Relaxed structures from a DFT study of interstitial Cr in GeO2 (P42/mnm)

They can include metastable forms and reference structures, such as a clean host or a free molecule. Learned potentials proposed many of the starting structures, and made any amorphous part.

A periodic cell (CrGe32O64, charge +3, atomic moments summing to 2.7 μB), relaxed in r2SCAN:
97
Lattice="0 8.8233 -5.7402 8.8233 0 -5.7402 -8.8233 0 -5.7402" pbc="T T T"
O 0.946 8.06 -15.916
O -1.285 7.451 -14.389
O 1.296 5.788 -14.349
Ge 4.394 8.809 -14.349
O -3.485 7.979 -12.965
O 0.855 3.638 -12.935
O -0.88 5.262 -12.928
Ge -2.157 6.604 -12.928
Ge 2.205 6.627 -12.916
O 0.886 7.997 -12.934
O 5.277 7.97 -12.934
O 1.201 1.556 -11.488
O -1.332 3.036 -11.488
Ge -0.032 4.441 -11.489
Ge 4.421 4.443 -11.489
O -3.077 5.792 -11.489
O 1.322 5.789 -11.489
O 5.73 5.775 -11.489
O -5.611 7.273 -11.49
O -1.338 7.494 -11.488
O 3.079 7.462 -11.489
Ge -4.084 8.822 -11.49
Ge 4.404 8.81 -11.489
O -3.529 3.566 -10.051
O 5.298 3.571 -10.069
O -0.88 5.261 -10.05
Ge 2.205 6.626 -10.061
O -0.923 0.848 -10.013
Ge -2.251 2.224 -10.049
Ge 2.178 2.382 -10.017
O 0.855 3.638 -10.042
O -5.264 5.19 -10.041
O 3.533 5.256 -10.042
Ge -6.587 6.447 -10.019
Ge -2.158 6.604 -10.05
Ge 6.584 6.587 -10.034
O -3.486 7.98 -10.014
O 0.887 7.996 -10.043
O 5.277 7.97 -10.044
O 1.35 1.382 -8.654
O -5.76 7.447 -8.655
Ge 0.021 0.019 -8.608
O -3.123 1.376 -8.589
O 5.7 1.376 -8.649
O -5.705 3.04 -8.628
O 3.119 3.041 -8.608
O -1.335 3.055 -8.638
Ge -4.375 4.402 -8.601
Ge -0.033 4.425 -8.599
Ge 4.449 4.402 -8.639
Ge 8.791 4.425 -8.637
O -3.073 5.771 -8.639
O 1.296 5.786 -8.629
O 5.751 5.772 -8.599
O 3.065 7.447 -8.584
O -1.285 7.451 -8.589
Ge 4.394 8.809 -8.629
O 3.529 0.831 -7.194
O -0.862 0.858 -7.193
Ge -2.169 2.24 -7.204
Ge 2.21 2.201 -7.176
Ge 6.573 2.225 -7.189
Ge -6.646 2.382 -7.219
O -3.527 3.571 -7.169
O 0.882 3.57 -7.196
O 5.294 3.567 -7.187
O 3.56 5.189 -7.197
O -5.29 5.256 -7.196
O -0.883 5.256 -7.169
Ge 2.237 6.446 -7.22
Ge -2.241 6.587 -7.205
O -5.355 0.769 -7.062
O 0.946 8.059 -7.062
Cr -6.616 0.003 -5.75
Ge 0.011 0.017 -5.748
Ge 8.498 0.004 -5.749
O 5.754 1.335 -5.749
O -3.019 1.417 -5.748
O 1.335 1.365 -5.749
O 3.093 3.039 -5.748
O -5.744 3.084 -5.748
O -1.315 3.052 -5.749
Ge -0.007 4.384 -5.75
Ge 4.446 4.388 -5.748
O 1.335 5.744 -5.749
O -1.39 7.41 -5.75
O -5.355 0.769 -4.437
O 3.529 0.831 -4.303
O -0.862 0.858 -4.304
Ge -2.169 2.24 -4.293
Ge 2.21 2.201 -4.321
O 0.882 3.571 -4.302
O -0.882 5.256 -4.328
Ge 0.021 0.019 -2.89
O -1.335 3.056 -2.859
O 1.351 1.382 -2.843
O -0.923 0.848 -1.484

A periodic cell (CrGe32O64, charge +4, net moment 2 μB), relaxed in HSE06:
97
Lattice="0 8.8233 -5.7402 8.8233 0 -5.7402 -8.8233 0 -5.7402" pbc="T T T"
O 0.683 7.889 -15.797
O -1.425 7.454 -14.355
Ge -0.217 8.791 -14.304
O 0.816 7.979 -12.965
O 0.836 3.502 -12.889
O -0.848 5.271 -12.947
Ge -2.213 6.577 -12.904
Ge 2.166 6.626 -12.898
O -3.575 7.917 -12.937
O 5.248 7.917 -12.911
O -1.369 3.08 -11.477
O 3.051 3.114 -11.517
Ge -0.049 4.452 -11.514
Ge 4.427 4.468 -11.489
O -3.047 5.747 -11.477
O 1.334 5.761 -11.491
O -1.366 7.492 -11.502
O 3.025 7.497 -11.505
O 7.397 7.454 -11.494
Ge 4.4 8.82 -11.477
Ge 8.606 8.79 -11.544
O 1.469 1.254 -11.334
O -5.886 7.577 -11.332
O -0.879 0.851 -10.054
Ge -2.246 2.218 -10.054
Ge 2.174 2.586 -10.055
O -3.559 3.533 -10.054
O 0.769 3.612 -10.054
O 5.241 3.555 -10.053
O -5.185 5.215 -10.054
O -0.857 5.293 -10.054
O 3.531 5.273 -10.054
Ge -6.59 6.241 -10.052
Ge -2.17 6.609 -10.054
Ge 2.185 6.632 -10.054
Ge 6.578 6.573 -10.054
O 5.236 7.941 -10.054
O -3.536 7.975 -10.054
O 0.843 7.965 -10.054
O 1.47 1.25 -8.776
O -5.884 7.574 -8.774
O -3.05 1.335 -8.606
O -5.751 3.065 -8.616
O -1.369 3.08 -8.631
O 3.048 3.113 -8.591
O 7.466 3.082 -8.613
Ge -4.367 4.374 -8.594
Ge -0.049 4.452 -8.594
Ge 4.427 4.468 -8.618
O -7.466 5.713 -8.591
O -3.047 5.747 -8.631
O 5.764 5.745 -8.613
O 1.334 5.761 -8.616
O -1.367 7.492 -8.606
O 3.026 7.497 -8.602
Ge 4.4 8.82 -8.63
O 3.591 0.848 -7.224
O -0.841 0.91 -7.171
Ge -6.582 2.2 -7.209
Ge -2.202 2.249 -7.204
Ge 2.243 2.2 -7.157
Ge 6.621 2.249 -7.163
O 0.836 3.502 -7.218
O -3.568 3.555 -7.161
O 5.255 3.555 -7.207
O -5.252 5.324 -7.219
O -0.848 5.271 -7.16
Ge -2.214 6.577 -7.204
Ge 2.165 6.626 -7.21
O -5.232 0.847 -7.143
O 3.572 5.324 -7.149
O 0.816 7.979 -7.143
Ge -4.199 0.036 -5.804
O 1.381 1.33 -5.766
O 5.774 1.335 -5.761
O -2.99 1.372 -5.753
O -1.357 3.082 -5.754
O 3.073 3.066 -5.751
Ge 4.457 4.375 -5.773
O -3.059 5.744 -5.755
O 1.359 5.713 -5.776
Ge 0.007 0.007 -5.737
Ge -0.019 4.359 -5.749
Cr -6.62 0.002 -4.314
O -5.098 0.937 -4.312
O -0.829 0.885 -4.314
O 3.564 0.861 -4.314
Ge 2.223 2.194 -4.314
Ge -2.171 2.253 -4.313
O 0.876 3.554 -4.314
O -0.833 5.271 -4.314
Ge 0.007 0.007 -2.89
O 1.382 1.33 -2.862
O -2.99 1.372 -2.873
Ge -0.019 4.359 -2.878
Ge -4.2 0.035 -2.824
O -0.841 0.909 -1.456

A periodic cell (CrGe32O64, charge +3, net moment 3 μB), relaxed in HSE06:
97
Lattice="0 8.8233 -5.7402 8.8233 0 -5.7402 -8.8233 0 -5.7402" pbc="T T T"
O 0.631 7.856 -15.794
O -1.439 7.457 -14.349
Ge -0.201 8.779 -14.329
O 0.818 7.974 -12.965
O 0.836 3.512 -12.892
O -0.853 5.273 -12.944
Ge -2.222 6.584 -12.901
Ge 2.178 6.635 -12.917
O -3.572 7.933 -12.924
O 5.251 7.933 -12.923
O -1.364 3.082 -11.478
O 3.051 3.125 -11.513
Ge -0.039 4.456 -11.513
Ge 4.425 4.462 -11.491
O -3.053 5.744 -11.478
O 1.34 5.771 -11.498
O -1.358 7.482 -11.5
O 3.033 7.496 -11.508
O 7.384 7.458 -11.499
Ge 8.623 8.779 -11.519
O 1.449 1.285 -11.358
O -5.866 7.542 -11.358
O -0.896 0.866 -10.054
Ge -2.24 2.219 -10.053
Ge 2.18 2.556 -10.054
O -3.559 3.535 -10.054
O 0.791 3.626 -10.054
O 5.253 3.561 -10.053
O -5.207 5.2 -10.054
O -0.857 5.292 -10.054
O 3.541 5.281 -10.054
Ge -6.596 6.27 -10.054
Ge -2.176 6.607 -10.055
Ge 2.19 6.633 -10.053
Ge 6.576 6.576 -10.054
O 5.236 7.949 -10.053
O -3.52 7.961 -10.054
O 0.849 7.967 -10.054
O 1.45 1.284 -8.75
O -5.865 7.542 -8.75
O -3.058 1.345 -8.607
O -5.757 3.056 -8.61
O -1.363 3.083 -8.63
O 3.051 3.125 -8.594
O 7.476 3.078 -8.612
Ge -4.377 4.371 -8.595
Ge -0.039 4.455 -8.594
Ge 4.425 4.462 -8.617
O -7.467 5.702 -8.594
O -3.052 5.744 -8.63
O 5.755 5.748 -8.612
O 1.34 5.77 -8.61
O -1.359 7.481 -8.608
O 3.033 7.497 -8.6
O -0.844 0.894 -7.184
O 3.59 0.853 -7.225
Ge -6.595 2.191 -7.191
Ge -2.194 2.243 -7.206
Ge 2.229 2.191 -7.176
Ge 6.629 2.243 -7.162
O 0.835 3.511 -7.215
O -3.563 3.553 -7.163
O 5.261 3.553 -7.204
O -5.252 5.315 -7.215
O -0.854 5.274 -7.164
O 3.572 5.315 -7.153
Ge -2.222 6.584 -7.206
Ge 2.179 6.635 -7.191
O -5.234 0.853 -7.142
O 0.817 7.973 -7.143
Ge -4.215 0.047 -5.779
O 1.374 1.33 -5.768
O 5.766 1.345 -5.76
O -2.977 1.369 -5.759
O -1.348 3.078 -5.756
O 3.067 3.056 -5.758
Ge -0.017 4.365 -5.751
Ge 4.446 4.371 -5.773
O -3.069 5.748 -5.755
O 1.357 5.701 -5.774
Ge 0.007 0.002 -5.745
Ge 4.4 0.001 -5.744
Cr -6.62 0.002 -4.314
O -0.829 0.878 -4.314
O 3.559 0.859 -4.313
O -5.047 0.97 -4.314
Ge -2.168 2.25 -4.314
Ge 2.217 2.193 -4.314
O 0.867 3.546 -4.314
O -0.846 5.265 -4.314
Ge 0.007 0.002 -2.883
Ge 4.4 0.001 -2.883
O 1.375 1.33 -2.86
O -2.977 1.369 -2.869
Ge -0.017 4.365 -2.877
Ge -4.215 0.047 -2.849
O -0.844 0.893 -1.444

A periodic cell (CrGe32O64, charge +2, net moment 2 μB), relaxed in HSE06:
97
Lattice="0 8.8233 -5.7402 8.8233 0 -5.7402 -8.8233 0 -5.7402" pbc="T T T"
O 1.017 8.073 -15.901
O -1.282 7.454 -14.381
O 1.307 5.774 -14.343
O -3.49 7.991 -12.975
O 0.851 3.622 -12.925
O -0.869 5.26 -12.914
Ge -2.156 6.598 -12.928
Ge 2.217 6.63 -12.913
O 0.878 7.997 -12.926
O 5.268 7.983 -12.923
O 1.311 1.502 -11.481
O -1.327 3.038 -11.481
O 3.071 3.113 -11.48
Ge -4.378 4.387 -11.481
Ge -0.012 4.437 -11.481
Ge 4.42 4.444 -11.481
O -3.066 5.796 -11.481
O 1.339 5.791 -11.481
O 5.746 5.787 -11.48
O -5.675 7.117 -11.481
O -1.351 7.487 -11.481
O 3.074 7.468 -11.481
Ge -4.042 8.788 -11.481
Ge 4.406 8.819 -11.481
Ge 8.641 8.803 -11.481
Ge -2.228 2.212 -10.051
O 5.287 3.572 -10.05
O -0.874 0.833 -10.036
Ge 2.195 2.373 -9.993
O -3.523 3.564 -10.047
O 0.851 3.622 -10.036
O -5.263 5.18 -10.03
O -0.868 5.26 -10.048
O 3.556 5.267 -10.035
Ge -6.612 6.425 -10.026
Ge -2.156 6.598 -10.033
Ge 2.217 6.63 -10.049
Ge 6.596 6.611 -10.031
O -3.49 7.991 -9.987
O 0.878 7.997 -10.036
O 5.268 7.983 -10.039
Ge 0.033 0.033 -8.603
Ge 4.369 0.011 -8.59
O -3.093 1.373 -8.603
O 1.312 1.418 -8.608
O 5.731 1.373 -8.618
O -1.34 3.048 -8.631
O 7.483 3.048 -8.591
O -5.748 3.09 -8.644
O 3.075 3.091 -8.577
Ge -4.377 4.406 -8.6
Ge -0.034 4.415 -8.594
Ge 4.446 4.406 -8.621
Ge 8.79 4.415 -8.627
O -3.062 5.779 -8.624
O 1.307 5.774 -8.618
O 5.762 5.779 -8.598
O -5.757 7.43 -8.643
O 3.066 7.43 -8.578
O -1.282 7.454 -8.581
O -0.871 0.849 -7.181
O 3.529 0.844 -7.168
O -5.386 0.903 -7.227
Ge -2.179 2.233 -7.202
Ge 2.193 2.216 -7.162
Ge 6.595 2.212 -7.17
Ge -6.628 2.374 -7.228
O -3.536 3.571 -7.171
O 0.846 3.569 -7.18
O 5.301 3.564 -7.174
O -0.899 5.246 -7.176
O 3.561 5.18 -7.191
O -5.268 5.267 -7.187
Ge 2.211 6.425 -7.194
Ge -2.228 6.611 -7.19
O 1.017 8.074 -7.06
Cr -6.334 0.024 -5.74
Ge 0.008 0.018 -5.741
O 5.761 1.346 -5.74
O -3.029 1.405 -5.741
O 1.328 1.371 -5.74
O -1.344 3.049 -5.741
O 3.072 3.045 -5.741
Ge -0.04 4.383 -5.741
O 1.276 5.701 -5.74
O -1.357 7.436 -5.741
O -0.871 0.849 -4.301
O 3.529 0.844 -4.313
O -5.385 0.903 -4.254
Ge -2.18 2.233 -4.279
Ge 2.193 2.216 -4.319
O 0.846 3.569 -4.301
O -0.898 5.246 -4.305
Ge 0.033 0.033 -2.878
Ge 4.369 0.011 -2.891
O 1.312 1.418 -2.873
O -0.874 0.833 -1.445

A periodic cell (CrGe32O64, charge +4, net moment 2 μB), relaxed in DD-RSH-CAM:
97
Lattice="0 8.8233 -5.7402 8.8233 0 -5.7402 -8.8233 0 -5.7402" pbc="T T T"
O 0.668 7.942 -15.795
O -1.433 7.439 -14.357
Ge -0.243 8.775 -14.312
O 0.808 7.986 -12.973
O 0.843 3.515 -12.887
O -0.852 5.264 -12.948
Ge -2.217 6.574 -12.902
Ge 2.153 6.622 -12.907
O -3.566 7.931 -12.928
O 5.257 7.931 -12.92
O -1.367 3.076 -11.479
O 3.056 3.113 -11.503
Ge -0.054 4.457 -11.515
Ge 4.424 4.468 -11.489
O -3.049 5.75 -11.479
O 1.328 5.774 -11.494
O 7.389 7.439 -11.491
O -1.36 7.482 -11.504
O 3.023 7.486 -11.516
Ge 4.395 8.817 -11.482
Ge 8.58 8.774 -11.536
O 1.496 1.269 -11.314
O -5.912 7.559 -11.313
O -0.9 0.854 -10.054
Ge -2.25 2.22 -10.054
Ge 2.148 2.601 -10.054
O -3.551 3.538 -10.054
O 0.768 3.638 -10.054
O 5.253 3.572 -10.053
O -5.184 5.189 -10.054
O -0.865 5.288 -10.054
O 3.53 5.274 -10.054
Ge -6.564 6.226 -10.054
Ge -2.166 6.606 -10.054
Ge 2.183 6.638 -10.054
Ge 6.565 6.563 -10.054
O 5.231 7.949 -10.054
O -3.516 7.972 -10.054
O 0.848 7.978 -10.054
O 1.496 1.267 -8.795
O -5.911 7.559 -8.794
O -3.056 1.345 -8.604
O -5.744 3.053 -8.613
O -1.367 3.076 -8.629
O 3.054 3.113 -8.604
O 7.478 3.073 -8.61
Ge -4.362 4.37 -8.592
Ge -0.054 4.457 -8.592
Ge 4.424 4.469 -8.619
O -7.471 5.714 -8.604
O -3.05 5.75 -8.629
O 1.328 5.774 -8.614
O 5.752 5.753 -8.61
O -1.36 7.482 -8.604
O 3.023 7.486 -8.592
Ge 4.395 8.817 -8.626
O 3.599 0.841 -7.233
O -0.85 0.896 -7.18
Ge -6.569 2.204 -7.201
Ge 2.255 2.205 -7.166
Ge -2.199 2.253 -7.206
Ge 6.625 2.253 -7.161
O 0.842 3.515 -7.22
O -3.564 3.562 -7.16
O 5.259 3.562 -7.208
O -5.259 5.312 -7.22
O -0.852 5.264 -7.16
Ge -2.218 6.574 -7.207
Ge 2.153 6.622 -7.202
O -5.224 0.84 -7.134
O 3.565 5.312 -7.148
O 0.808 7.986 -7.134
Ge -4.173 0.051 -5.796
O 1.385 1.341 -5.775
O 5.767 1.345 -5.763
O -2.983 1.387 -5.751
O -1.345 3.074 -5.757
O 3.079 3.053 -5.754
Ge 4.462 4.37 -5.775
O 1.353 5.713 -5.764
O -3.071 5.753 -5.757
Ge 0.012 0.01 -5.741
Ge -0.017 4.358 -5.749
Cr -6.62 0.002 -4.314
O 3.56 0.848 -4.314
O -5.084 0.884 -4.313
O -0.824 0.877 -4.314
Ge 2.224 2.188 -4.314
Ge -2.158 2.264 -4.314
O 0.878 3.552 -4.314
O -0.845 5.255 -4.314
Ge 0.012 0.009 -2.886
O 1.384 1.34 -2.852
O -2.982 1.387 -2.876
Ge -0.017 4.358 -2.879
Ge -4.173 0.052 -2.832
O -0.85 0.896 -1.447

A periodic cell (CrGe32O64, charge +3, net moment 3 μB), relaxed in DD-RSH-CAM:
97
Lattice="0 8.8233 -5.7402 8.8233 0 -5.7402 -8.8233 0 -5.7402" pbc="T T T"
O 0.616 7.897 -15.794
O -1.446 7.444 -14.35
Ge -0.223 8.767 -14.336
O 0.812 7.983 -12.972
O 0.841 3.523 -12.89
O -0.858 5.267 -12.945
Ge -2.226 6.58 -12.901
Ge 2.171 6.633 -12.925
O -3.568 7.944 -12.918
O 5.256 7.943 -12.929
O -1.362 3.079 -11.478
O 3.059 3.123 -11.504
Ge -0.042 4.461 -11.516
Ge 4.423 4.461 -11.492
O -3.053 5.749 -11.478
O 1.336 5.782 -11.5
O 7.377 7.443 -11.498
O -1.355 7.473 -11.503
O 3.031 7.488 -11.516
Ge 4.396 8.822 -11.486
Ge 8.6 8.767 -11.512
O 1.469 1.308 -11.346
O -5.885 7.519 -11.346
O -0.913 0.87 -10.054
Ge -2.244 2.221 -10.055
Ge 2.158 2.575 -10.054
O -3.554 3.539 -10.054
O 5.26 3.575 -10.054
O 0.787 3.65 -10.054
O -5.203 5.176 -10.054
O -0.862 5.288 -10.054
O 3.539 5.278 -10.054
Ge -6.574 6.251 -10.054
Ge -2.172 6.605 -10.053
Ge 2.19 6.637 -10.055
Ge 6.566 6.568 -10.053
O -3.503 7.957 -10.054
O 0.852 7.976 -10.054
O 5.234 7.955 -10.054
O 1.469 1.307 -8.762
O -5.885 7.519 -8.762
O -3.062 1.353 -8.605
O -5.752 3.044 -8.608
O -1.363 3.078 -8.629
O 3.058 3.124 -8.603
Ge -4.374 4.366 -8.592
Ge -0.043 4.461 -8.592
Ge 4.423 4.461 -8.617
O -7.475 5.703 -8.604
O -3.054 5.748 -8.629
O 1.337 5.782 -8.608
O 5.746 5.755 -8.611
O -1.354 7.474 -8.604
O 3.031 7.488 -8.592
Ge 4.397 8.822 -8.622
O 3.595 0.844 -7.232
O -0.848 0.883 -7.189
Ge -6.587 2.194 -7.184
Ge -2.19 2.246 -7.207
Ge 2.236 2.194 -7.184
Ge 6.633 2.246 -7.159
O 0.84 3.523 -7.217
O -3.559 3.559 -7.163
O 5.265 3.559 -7.204
O -5.257 5.303 -7.218
O -0.857 5.268 -7.163
O 3.567 5.303 -7.15
Ge -2.226 6.58 -7.208
Ge 2.171 6.632 -7.183
O -5.228 0.843 -7.135
O 0.812 7.983 -7.135
Ge -4.193 0.059 -5.772
O 1.376 1.339 -5.776
O -2.97 1.383 -5.758
O 5.761 1.353 -5.763
O 3.071 3.044 -5.76
O -1.339 3.071 -5.757
Ge -0.016 4.365 -5.751
Ge 4.45 4.365 -5.775
O 1.349 5.702 -5.764
O -3.077 5.756 -5.757
Ge 0.011 0.004 -5.746
Cr -6.62 0.002 -4.314
O 3.555 0.85 -4.314
O -5.032 0.929 -4.313
O -0.827 0.871 -4.314
Ge 2.217 2.189 -4.313
Ge -2.159 2.258 -4.314
O 0.868 3.548 -4.313
O -0.853 5.252 -4.314
Ge 0.011 0.004 -2.881
Ge -4.192 0.059 -2.855
O 1.376 1.338 -2.852
O -2.969 1.383 -2.869
O -1.339 3.071 -2.87
Ge -0.016 4.365 -2.876
O -0.848 0.883 -1.438

A periodic cell (CrGe32O64, charge +2, net moment 2 μB), relaxed in DD-RSH-CAM:
97
Lattice="0 8.8233 -5.7402 8.8233 0 -5.7402 -8.8233 0 -5.7402" pbc="T T T"
O 1.001 8.082 -15.909
O -1.286 7.452 -14.385
O 1.316 5.766 -14.343
O -3.478 7.988 -12.991
O 0.848 3.621 -12.923
O -0.857 5.264 -12.915
Ge -2.149 6.596 -12.929
Ge 2.218 6.63 -12.914
O 0.871 7.995 -12.928
O 5.258 7.98 -12.921
O 1.324 1.515 -11.481
O -1.339 3.043 -11.481
O 3.072 3.118 -11.481
Ge -4.375 4.383 -11.481
Ge -0.01 4.437 -11.481
Ge 4.421 4.442 -11.48
O -3.056 5.791 -11.481
O 1.347 5.791 -11.481
O 5.751 5.781 -11.481
O -5.722 7.118 -11.481
O -1.355 7.492 -11.481
O 3.064 7.469 -11.481
Ge -3.988 8.785 -11.481
Ge 4.404 8.819 -11.481
Ge 8.615 8.794 -11.481
Ge -2.233 2.214 -10.051
O -0.874 0.835 -10.037
Ge 2.195 2.373 -9.994
O -3.531 3.561 -10.048
O 0.848 3.621 -10.038
O 5.283 3.571 -10.048
O -5.251 5.182 -10.032
O -0.857 5.264 -10.047
O 3.565 5.268 -10.034
Ge -6.609 6.411 -10.025
Ge -2.149 6.596 -10.033
Ge 2.218 6.63 -10.047
Ge 6.591 6.606 -10.03
O -3.478 7.988 -9.97
O 0.871 7.995 -10.033
O 5.258 7.98 -10.04
Ge 0.031 0.039 -8.603
Ge 4.365 0.012 -8.589
O -3.085 1.377 -8.6
O 1.312 1.422 -8.605
O 5.739 1.377 -8.621
O -5.758 3.095 -8.643
O -1.345 3.054 -8.633
O 3.065 3.096 -8.578
O 7.479 3.054 -8.589
Ge -4.378 4.404 -8.6
Ge -0.03 4.414 -8.595
Ge 4.446 4.404 -8.621
Ge 8.793 4.414 -8.627
O -3.051 5.773 -8.624
O 1.317 5.766 -8.618
O 5.772 5.773 -8.597
O -5.765 7.426 -8.644
O 3.059 7.426 -8.577
O -1.287 7.452 -8.576
O 3.534 0.846 -7.167
O -5.402 0.893 -7.244
O -0.86 0.854 -7.18
Ge -2.171 2.242 -7.206
Ge 2.19 2.216 -7.163
Ge 6.591 2.214 -7.171
Ge -6.628 2.373 -7.227
O -3.541 3.571 -7.172
O 0.835 3.565 -7.181
O 5.292 3.561 -7.173
O -0.889 5.25 -7.178
O 3.573 5.182 -7.189
O -5.258 5.267 -7.187
Ge 2.215 6.411 -7.196
Ge -2.232 6.606 -7.191
O 1.001 8.083 -7.051
Cr -6.36 0.032 -5.741
Ge 0.011 0.019 -5.741
O 5.766 1.348 -5.741
O -2.995 1.412 -5.74
O 1.337 1.368 -5.74
O 3.063 3.047 -5.741
O -1.348 3.061 -5.741
Ge -0.04 4.385 -5.74
O 1.282 5.685 -5.741
O -1.377 7.436 -5.74
O 3.534 0.846 -4.314
O -0.86 0.854 -4.301
Ge -2.171 2.242 -4.275
Ge 2.19 2.216 -4.318
O 0.835 3.565 -4.3
O -0.889 5.25 -4.303
O -5.402 0.893 -4.237
Ge 0.031 0.039 -2.878
Ge 4.365 0.013 -2.892
O 1.312 1.422 -2.877
O -0.874 0.835 -1.444

A periodic cell (CrGe32O64, charge +3, net moment 3 μB), relaxed in HSE06:
97
Lattice="0 8.8233 -5.7402 8.8233 0 -5.7402 -8.8233 0 -5.7402" pbc="T T T"
O 0.921 8.067 -15.928
O 1.31 5.776 -14.359
O -1.306 7.453 -14.39
O 0.838 3.64 -12.935
O -0.873 5.27 -12.93
Ge -2.16 6.601 -12.925
Ge 2.202 6.625 -12.919
O -3.495 7.972 -12.948
O 0.873 7.993 -12.944
O 5.259 7.957 -12.934
O 1.236 1.567 -11.489
O -1.355 3.044 -11.489
O 3.074 3.097 -11.489
Ge -0.044 4.448 -11.491
Ge 4.422 4.442 -11.486
O -3.061 5.773 -11.489
O 1.329 5.789 -11.489
O 5.736 5.761 -11.489
O -5.653 7.25 -11.489
O -1.341 7.488 -11.489
O 3.062 7.465 -11.489
Cr -6.619 8.822 -11.489
Ge 4.396 8.806 -11.491
Ge 8.471 8.796 -11.487
Ge -2.255 2.218 -10.05
O 5.287 3.565 -10.065
Ge -2.16 6.601 -10.053
Ge 2.202 6.625 -10.058
O -0.92 0.847 -10.029
Ge 2.159 2.403 -10.026
O -3.542 3.549 -10.048
O 0.836 3.641 -10.043
O -5.253 5.179 -10.043
O -0.872 5.269 -10.048
O 3.544 5.259 -10.041
Ge -6.574 6.417 -10.023
Ge 6.574 6.578 -10.031
O -3.497 7.972 -10.03
O 0.875 7.992 -10.034
O 5.258 7.959 -10.044
O 1.357 1.383 -8.662
O -5.771 7.437 -8.661
Ge 0.014 0.024 -8.614
O -3.11 1.365 -8.587
O -5.726 3.042 -8.619
O 3.097 3.043 -8.619
O -1.347 3.055 -8.639
O 7.477 3.055 -8.599
Ge -4.377 4.395 -8.6
Ge -0.038 4.424 -8.596
Ge 4.447 4.395 -8.642
Ge 8.785 4.424 -8.638
O -3.067 5.765 -8.639
O 1.31 5.775 -8.619
O 5.756 5.765 -8.598
O 3.053 7.437 -8.576
O -1.306 7.453 -8.588
Ge -4.429 8.795 -8.611
Ge 4.394 8.795 -8.623
O 3.534 0.827 -7.204
O -0.849 0.86 -7.194
Ge -2.165 2.241 -7.209
Ge 2.207 2.194 -7.177
Ge 6.568 2.218 -7.188
Ge -6.664 2.402 -7.212
O 5.28 3.55 -7.19
O -3.539 3.567 -7.173
O 0.865 3.56 -7.197
O 3.572 5.178 -7.195
O -5.277 5.258 -7.197
O -0.878 5.254 -7.173
Ge 2.249 6.416 -7.214
Ge -2.249 6.579 -7.207
O 0.919 8.069 -7.051
O -5.335 0.752 -7.05
Ge -0.013 4.377 -5.75
Ge -4.061 0.023 -5.75
Ge 0.012 0.013 -5.747
O 5.751 1.332 -5.749
O -2.994 1.413 -5.749
O 1.346 1.353 -5.749
O 3.081 3.031 -5.749
O -1.328 3.057 -5.748
Ge 4.453 4.371 -5.747
O 1.336 5.723 -5.749
O -1.42 7.407 -5.748
O -5.334 0.751 -4.447
O 3.536 0.825 -4.294
O -0.851 0.862 -4.304
Ge -2.166 2.24 -4.288
Ge 2.207 2.194 -4.321
O 0.863 3.561 -4.301
O -0.876 5.252 -4.325
Ge 0.015 0.024 -2.887
O -3.111 1.364 -2.91
O 1.357 1.383 -2.836
O -0.918 0.846 -1.468

A periodic cell (CrGe32O64, charge +3, net moment 3 μB), relaxed in DD-RSH-CAM:
97
Lattice="0 8.8233 -5.7402 8.8233 0 -5.7402 -8.8233 0 -5.7402" pbc="T T T"
O 0.9 8.088 -15.937
O 1.318 5.769 -14.363
O -1.317 7.455 -14.393
O 0.825 3.648 -12.932
O -0.868 5.278 -12.933
Ge -2.16 6.604 -12.923
Ge 2.202 6.627 -12.924
O -3.495 7.968 -12.94
O 0.869 7.994 -12.948
O 5.249 7.953 -12.935
O 1.279 1.587 -11.49
O -1.367 3.053 -11.489
O 3.07 3.112 -11.489
Ge 4.422 4.444 -11.489
Ge -0.053 4.46 -11.49
O -3.05 5.765 -11.489
O 1.335 5.794 -11.488
O 5.738 5.755 -11.488
O -5.696 7.23 -11.489
O 7.383 7.406 -11.489
O -1.341 7.489 -11.489
O 3.052 7.467 -11.489
Cr -6.619 8.822 -11.489
Ge 4.394 8.805 -11.49
Ge 8.455 8.777 -11.487
Ge -2.255 2.215 -10.052
O 5.283 3.566 -10.064
Ge -2.16 6.604 -10.055
Ge 2.202 6.627 -10.053
O -0.919 0.851 -10.038
Ge 2.147 2.425 -10.027
O -3.547 3.542 -10.045
O 0.824 3.649 -10.046
O -5.239 5.17 -10.046
O -0.867 5.277 -10.045
O 3.553 5.261 -10.04
Ge -6.562 6.393 -10.023
Ge 6.569 6.575 -10.03
O -3.497 7.969 -10.038
O 0.87 7.993 -10.03
O 5.248 7.954 -10.042
O 1.361 1.389 -8.667
O -5.775 7.432 -8.667
Ge 0.012 0.028 -8.618
O -3.099 1.363 -8.585
O -5.734 3.049 -8.614
O 3.088 3.049 -8.624
O -1.353 3.058 -8.64
O 7.47 3.058 -8.597
Ge -4.374 4.393 -8.596
Ge -0.041 4.426 -8.595
Ge 4.449 4.393 -8.643
Ge 8.783 4.426 -8.642
O -3.06 5.762 -8.641
O 1.318 5.769 -8.614
O 5.763 5.762 -8.598
O 3.049 7.432 -8.57
O -1.318 7.455 -8.585
Ge -4.427 8.791 -8.616
Ge 4.396 8.791 -8.619
O 3.539 0.826 -7.207
O -0.839 0.865 -7.196
Ge -2.16 2.244 -7.21
Ge 2.207 2.192 -7.181
Ge 6.569 2.215 -7.186
Ge -6.676 2.425 -7.212
O 5.276 3.542 -7.193
O -3.54 3.567 -7.173
O 0.855 3.558 -7.198
O 3.584 5.17 -7.191
O -5.27 5.261 -7.198
O -0.875 5.253 -7.174
Ge 2.262 6.394 -7.214
Ge -2.255 6.574 -7.207
O -5.314 0.731 -7.041
O 0.897 8.089 -7.041
Ge -4.046 0.042 -5.75
Ge 0.015 0.014 -5.748
O 5.751 1.332 -5.749
O -2.972 1.414 -5.748
O 1.355 1.351 -5.748
O 3.075 3.026 -5.748
O -1.331 3.062 -5.749
Ge -0.013 4.375 -5.749
Ge 4.462 4.359 -5.748
O 1.34 5.708 -5.749
O -5.312 0.729 -4.457
O 3.54 0.825 -4.29
O -0.84 0.866 -4.303
Ge -2.16 2.245 -4.287
Ge 2.207 2.192 -4.315
O 0.855 3.558 -4.3
O -0.874 5.252 -4.324
Ge 0.012 0.028 -2.881
O -3.099 1.363 -2.913
O 1.361 1.388 -2.83
O -0.918 0.85 -1.459
